Triclinic C8H9N3O2Se2 from first principles

This crystal was derived from C8H9N3O2S2 (P-1) by replacing S by Se.

Method
We optimised the atoms and lattice with plane-wave r2SCAN+D3(BJ) in our DFT code, keeping the symmetry. For comparison we relaxed it with the hybrid HSE06+D3(BJ) (our DFT code).

Computing times, on virtual CPUs of a shared Intel Xeon server
Method | k-points | One run
r2SCAN+D3(BJ) (our DFT code) | 3×3×3 | 2 min on 2 CPUs
r2SCAN (VASP) | 3×3×3 | not given
DD-RSH-CAM (VASP) | 2×2×2 | not given
HSE06+D3(BJ) (our DFT code) | 2×2×2 | 1.9 min on 2 CPUs
One run is the wall time to compute the 48-atom cell from scratch, at fixed geometry with those k-points, plus any analysis of its bands, orbitals and charges, which differs between methods. One run of DD-RSH-CAM (VASP) leaves out the run for its permittivity. Semilocal runs correct the energies, forces and stresses of HSE06+D3(BJ) (our DFT code) for a coarse k-mesh, and a single run's time leaves them out.

The formation energy's elemental references include diamond-cubic C. HSE06+D3(BJ) (our DFT code): In tests on layered crystals, this functional made a layer's own lattice about 1% too small, and put the layers about 3% too close. The HSE06+D3(BJ) k-mesh is coarse, which can put its gap about 0.05 eV off.

Structure
The crystal is triclinic, P-1 (No. 2), with a = 7.389 Å, b = 8.334 Å, c = 8.478 Å, α = 83.8°, β = 82.2°, γ = 81.9°. Its sites are H 2i (0.182, 0.579, 0.228), 2i (0.136, 0.334, 0.101), 2i (0.204, 0.037, 0.517), 2i (0.568, 0.151, 0.035), 2i (0.545, 0.366, 0.040), 2i (0.232, 0.746, 0.006), 2i (0.255, 0.037, 0.112), 2i (0.018, 0.046, 0.187), 2i (0.189, 0.926, 0.296); C 2i (0.703, 0.426, 0.331), 2i (0.224, 0.449, 0.457), 2i (0.189, 0.462, 0.295), 2i (0.163, 0.329, 0.224), 2i (0.198, 0.159, 0.459), 2i (0.220, 0.290, 0.537), 2i (0.632, 0.253, 0.062), 2i (0.157, 0.037, 0.220); N 2i (0.686, 0.542, 0.214), 2i (0.256, 0.582, 0.519), 2i (0.173, 0.178, 0.305); O 2i (0.078, 0.225, 0.871), 2i (0.439, 0.124, 0.778); Se 2i (0.264, 0.261, 0.754), 2i (0.658, 0.216, 0.288).

Properties
Method | Band gap (eV) | Formation energy (eV/atom) | Volume per atom (Å³) | Bulk modulus (GPa)
r2SCAN+D3(BJ) | 2.58 | −0.036 | 10.63 | 14
HSE06+D3(BJ) | 3.31 | −0.006 | 10.73 | 13

In r2SCAN+D3(BJ) the gap is nearly direct; the conduction edge is mainly C p and N p. BEEF-vdW in the program VASP disagrees on the volume per atom, giving 12.12 Å³. The hybrid DD-RSH-CAM in the program VASP disagrees on the band gap, giving 4.69 eV. The machine-learned potential MACE-MPA-0+D3(BJ) has no result, as it relaxes the parent to another structure.

Stability
At 0 K, rVV10 in our DFT code finds no imaginary vibration at the zone centre.